Relaxed structures: RbVSe2

One point defect at a time was put into RbVSe2: Se vacancy; Rb vacancy. The perfect cell has 32 atoms. Its lattice was held, and the atoms relaxed.

RbVSe2 (Fddd), spin-polarized, relaxed in PBEsol:
{"group": "Fddd", "origin": 2, "cell": {"a": 5.695, "b": 13.458, "c": 24.381}, "sites": [["Rb", "16g", 0.125, 0.125, 0.4484], ["Se", "32h", 0.1249, 0.2759, 0.9287], ["V", "8a", 0.125, 0.125, 0.125], ["V", "8b", 0.125, 0.125, 0.625]]}

A neutral Se vacancy in RbVSe2 (Fddd), 32-atom cell, spin-polarized, relaxed in PBEsol:
31
Lattice="-2.8477 -6.729 0 -8.5432 6.729 0 2.8477 0 -12.1905" pbc="T T T"
V -5.783 -0.058 -12.112
V -2.674 -0.076 -12.109
Se -7.304 1.306 -10.857
Se -4.255 -1.354 -10.824
Se -1.14 1.253 -10.801
Rb -4.226 3.246 -10.383
Rb -1.37 -3.293 -10.326
Rb -5.747 -0.005 -7.843
Rb -0.005 0.02 -7.774
Se -5.731 4.658 -7.472
Se -2.878 -2.018 -7.407
Se -8.578 2.008 -7.389
Se -2.881 2.018 -7.4
V -4.304 -3.361 -6.105
V -1.452 -3.356 -6.106
V -7.15 3.363 -6.109
V -4.31 3.364 -6.109
Se -2.873 -4.705 -4.815
Se -5.735 -2.035 -4.789
Se -0.024 -2.012 -4.81
Se -5.731 2.053 -4.771
Rb -8.579 -0.03 -4.313
Rb -2.902 -0.017 -4.324
Rb -1.32 -3.466 -1.911
Rb -4.326 3.435 -1.788
Se -4.282 -5.089 -1.589
Se -3.965 -1.413 -1.197
Se -7.07 1.194 -1.231
Se -7.322 5.347 -1.202
V -0.245 0.184 -0.162
V -2.561 0.17 -0.149

A neutral Rb vacancy in RbVSe2 (Fddd), 32-atom cell, spin-polarized, relaxed in PBEsol:
31
Lattice="-2.8477 -6.729 0 -8.5432 6.729 0 2.8477 0 -12.1905" pbc="T T T"
V -5.685 -0.013 -12.178
V -2.846 0.001 -12.151
V -0.01 0.015 -12.178
Se -4.268 -1.355 -10.859
Se -1.425 1.358 -10.86
Se 1.416 -1.28 -10.846
Se -7.109 1.284 -10.849
Rb -1.357 -3.376 -10.479
Rb -4.336 3.376 -10.472
Rb -5.691 -0.009 -7.868
Rb -0.007 0.01 -7.868
Se -2.846 -2.032 -7.438
Se -8.538 2.019 -7.427
Se -2.863 2.043 -7.436
Se -5.691 4.697 -7.422
V -4.285 -3.352 -6.128
V -1.423 -3.368 -6.123
V -7.11 3.351 -6.121
V -4.273 3.367 -6.109
Se -2.873 -4.671 -4.816
Se 0.019 -2.061 -4.812
Se -5.708 -2.022 -4.802
Se -5.681 2.022 -4.8
Rb -2.796 -0.128 -4.215
Rb -8.597 0.125 -4.214
Rb -4.271 3.365 -1.814
Se -4.282 -1.328 -1.273
Se -7.107 1.328 -1.273
Se -1.432 1.332 -1.309
Se -7.108 5.395 -1.307
V 0.002 0 -0.01

A neutral Rb vacancy in RbVSe2 (Fddd), 32-atom cell, spin-polarized, relaxed in r2SCAN (doubtful):
31
Lattice="-2.9267 -6.9463 0 -8.78 6.9463 0 2.9267 0 -12.3335" pbc="T T T"
V -5.842 0.023 -12.329
V -2.922 -0.003 -12.298
Se -4.407 -1.386 -11.012
Se 1.466 -1.291 -10.971
Se -7.31 1.292 -10.96
Se -1.437 1.393 -11.025
Rb -1.381 -3.504 -10.585
Rb -4.473 3.506 -10.638
Rb -0.015 0.016 -7.962
Rb -5.844 -0.016 -7.93
Se -2.942 2.13 -7.556
Se -2.905 -2.102 -7.486
Se -8.791 2.084 -7.465
Se -5.868 4.848 -7.514
V -4.406 -3.495 -6.176
V -1.463 -3.471 -6.15
V -4.394 3.48 -6.226
V -7.31 3.485 -6.148
Se -2.952 -4.857 -4.889
Se -5.876 -2.09 -4.879
Se 0.007 -2.116 -4.85
Se -5.818 2.094 -4.867
Rb -2.906 -0.127 -4.297
Rb -8.806 0.127 -4.301
Rb -4.384 3.475 -1.815
Se -4.405 -1.388 -1.27
Se -7.295 1.376 -1.274
Se -1.489 1.359 -1.316
Se -7.285 5.597 -1.316
V -2.923 -6.939 -0.024
V -2.931 -0.026 -0.005
